Trigonal La3In2Al from first principles

La3In2Al was derived from La3In2Ga (P-3m1) by replacing Ga by Al.

How was it computed?
Structure relaxed by r2SCAN in a DFT program. Relaxed separately: the hybrid HSE06.

Computing times, on virtual CPUs of a shared AMD EPYC server
Method | k-points | One run
r2SCAN | 8×8×6 | 49 s on 1 CPU
r2SCAN+SOC | 8×8×6 | 55 s on 2 CPUs
HSE06 | 7×7×5 | 40 s on 4 CPUs
One run is the wall time to compute the 6-atom cell from scratch, at fixed geometry with those k-points, plus any analysis of its bands, orbitals and charges, which differs between methods.

The plasma energy is the unscreened one, from the bands' slopes on the Fermi surface, which was sampled on a fine grid of its own, and not on the k-mesh. It is not the plasmon's energy, which is shifted by transitions between bands. Among metals that have been measured, Drude fits to optical data mostly come within 10% of such values for simple and noble metals. They are up to about 40% lower for transition metals and their compounds, and lower still for strongly correlated ones. The mean over directions is a root mean square. The product ρλ of resistivity and mean free path follows from the Fermi surface alone, which was sampled on a fine grid of its own, and not on the k-mesh. It assumes one mean free path λ for all electrons, and gives neither ρ nor λ by itself. The smaller it is, the less resistivity a thin film's or wire's surfaces add. As a guide to real films it is rough: among metals that have been measured, fits to resistivity against thickness match it for some, and are larger for most, at times tenfold. The mean over directions is a harmonic one. HSE06 tends to make a metal's bands too wide and its moments too large, so a GGA is often nearer to measurement.

Where are the atoms?
The crystal is trigonal (P-3m1). Its primitive cell in JSON:
{"lattice_angstrom": [[5.5333, 0.0, 0.0], [-2.7667, 4.792, 0.0], [0.0, 0.0, 6.7853]], "species": ["Al", "In", "In", "La", "La", "La"], "fractional": [[0.0, 0.0, 0.5], [0.3333, 0.6667, 0.8387], [0.6667, 0.3333, 0.1613], [0.0, 0.0, 0.0], [0.3333, 0.6667, 0.3423], [0.6667, 0.3333, 0.6577]]}

What is known of its stability?
At 0 K, PBEsol in a DFT program finds an imaginary vibration in a supercell of 48 atoms, which may only come from too few k-points, though HSE06 finds no imaginary vibration at the zone centre.

What does the calculation predict?
Property | Method and value
Formation energy (eV/atom) | r2SCAN gives −0.550, HSE06 gives −0.561
Volume per atom (Å³) | r2SCAN gives 29.99, HSE06 gives 29.82
Drude plasma energy (mean over directions), in eV | r2SCAN gives 3.15
Resistivity times mean free path, ρλ (mean over directions), in 10⁻¹⁶ Ω m² | r2SCAN gives 33.2

It has no band gap in r2SCAN. It has none in HSE06 either.